Relaxed structures: GeSiCSn

In GeSiCSn, every Ge atom was replaced by Ti, Hf or Pb. Each began in the structure of GeSiCSn, and the atoms and the lattice relaxed within its symmetry.

GeSiCSn (R3m), unstable to distortion according to a learned potential, relaxed in rev-vdW-DF2 (VASP):
{"group": "R3m", "cell": {"a": 3.344, "c": 45.322}, "sites": [["C", "3a", 0, 0, 0.2571], ["C", "3a", 0, 0, 0.9777], ["Ge", "3a", 0, 0, 0.5179], ["Ge", "3a", 0, 0, 0.7247], ["Si", "3a", 0, 0, 0.2157], ["Si", "3a", 0, 0, 0.9375], ["Sn", "3a", 0, 0, 0.4549], ["Sn", "3a", 0, 0, 0.6646]]}

PbSiCSn (R3m), held on the lattice of GeSiCSn, relaxed in rev-vdW-DF2 (VASP):
{"group": "R3m", "cell": {"a": 3.344, "c": 45.323}, "sites": [["C", "3a", 0, 0, 0.0206], ["C", "3a", 0, 0, 0.7386], ["Pb", "3a", 0, 0, 0.2742], ["Pb", "3a", 0, 0, 0.4887], ["Si", "3a", 0, 0, 0.0603], ["Si", "3a", 0, 0, 0.7791], ["Sn", "3a", 0, 0, 0.3358], ["Sn", "3a", 0, 0, 0.5527]]}
